Relaxed structures: W2MoS6

In a sheet of W2MoS6, every W atom was replaced by Ti, Nb, Ta or Re. Each began in the structure of W2MoS6, and the atoms and the in-plane lattice relaxed within its symmetry.

A sheet of Ti2MoS6, relaxed in r2SCAN (VASP):
9
Lattice="5.721 0 0 -2.8605 4.9545 0 0 0 16.0991" pbc="T T F"
S 1.864 0 6.543
S 4.787 1.616 6.543
S 1.926 3.339 6.543
Mo 5.72 0 8.05
Ti 2.859 1.651 8.05
Ti -0.001 3.303 8.05
S 1.864 0 9.556
S 4.787 1.616 9.556
S 1.926 3.339 9.556

A sheet of Ti2MoS6, relaxed in PBEsol (VASP):
9
Lattice="5.6134 0 0 -2.8067 4.8614 0 0 0 16.0991" pbc="T T F"
S 1.836 0 6.53
S 4.693 1.591 6.53
S 1.887 3.27 6.53
Mo 5.612 0 8.05
Ti 2.806 1.62 8.05
Ti -0.001 3.241 8.05
S 1.836 0 9.569
S 4.693 1.591 9.569
S 1.887 3.27 9.569

A sheet of Nb2MoS6, relaxed in r2SCAN (VASP):
9
Lattice="5.721 0 0 -2.8605 4.9545 0 0 0 16.1643" pbc="T T F"
S 1.868 0 6.54
S 4.785 1.619 6.54
S 1.925 3.336 6.54
Mo 5.72 0 8.082
Nb 2.859 1.652 8.082
Nb -0.001 3.303 8.082
S 1.868 0 9.624
S 4.785 1.619 9.624
S 1.925 3.336 9.624

A sheet of Nb2MoS6, relaxed in PBEsol (VASP):
9
Lattice="5.6369 0 0 -2.8185 4.8817 0 0 0 16.1643" pbc="T T F"
S 1.839 0 6.532
S 4.715 1.594 6.532
S 1.897 3.288 6.532
Mo 5.636 0 8.082
Nb 2.817 1.627 8.082
Nb -0.001 3.254 8.082
S 1.839 0 9.632
S 4.715 1.594 9.632
S 1.897 3.288 9.632

A sheet of Ta2MoS6, relaxed in r2SCAN (VASP):
9
Lattice="5.7093 0 0 -2.8546 4.9444 0 0 0 16.1643" pbc="T T F"
S 1.874 0 6.539
S 4.77 1.624 6.539
S 1.916 3.32 6.539
Mo 5.708 0 8.082
Ta 2.853 1.648 8.082
Ta -0.001 3.296 8.082
S 1.874 0 9.626
S 4.77 1.624 9.626
S 1.916 3.32 9.626

A sheet of Ta2MoS6, relaxed in PBEsol (VASP):
9
Lattice="5.6339 0 0 -2.8169 4.8791 0 0 0 16.1643" pbc="T T F"
S 1.845 0 6.53
S 4.71 1.599 6.53
S 1.893 3.28 6.53
Mo 5.633 0 8.082
Ta 2.816 1.626 8.082
Ta -0.001 3.253 8.082
S 1.845 0 9.635
S 4.71 1.599 9.635
S 1.893 3.28 9.635

A sheet of Re2MoS6, unstable to distortion according to a learned potential, relaxed in r2SCAN (VASP):
9
Lattice="5.6382 0 0 -2.8191 4.8828 0 0 0 16.1209" pbc="T T F"
S 1.906 0 6.575
S 4.683 1.652 6.575
S 1.864 3.231 6.575
Mo 5.637 0 8.06
Re 2.818 1.628 8.06
Re -0.001 3.255 8.06
S 1.906 0 9.546
S 4.683 1.652 9.546
S 1.864 3.231 9.546

A sheet of Re2MoS6, unstable to distortion according to a learned potential, relaxed in PBEsol (VASP):
9
Lattice="5.318 0 0 -2.659 4.6055 0 0 0 16.1209" pbc="T T F"
S 1.787 0 6.447
S 4.423 1.549 6.447
S 1.764 3.057 6.447
Mo 5.317 0 8.06
Re 2.658 1.535 8.06
Re -0.001 3.07 8.06
S 1.787 0 9.674
S 4.423 1.549 9.674
S 1.764 3.057 9.674

A sheet of Ti2MoS6, held on the lattice of W2MoS6, relaxed in r2SCAN (VASP):
9
Lattice="5.5152 0 0 -2.7576 4.7763 0 0 0 16.1449" pbc="T T F"
S 1.81 0 6.531
S 4.609 1.568 6.531
S 1.851 3.208 6.531
Mo 5.514 0 8.073
Ti 2.756 1.592 8.073
Ti -0.001 3.184 8.073
S 1.81 0 9.614
S 4.609 1.568 9.614
S 1.851 3.208 9.614

A sheet of Ti2MoS6, held on the lattice of W2MoS6, relaxed in PBEsol (VASP):
9
Lattice="5.4473 0 0 -2.7236 4.7175 0 0 0 16.1449" pbc="T T F"
S 1.793 0 6.523
S 4.549 1.553 6.523
S 1.826 3.164 6.523
Mo 5.446 0 8.073
Ti 2.722 1.572 8.073
Ti -0.001 3.145 8.073
S 1.793 0 9.622
S 4.549 1.553 9.622
S 1.826 3.164 9.622
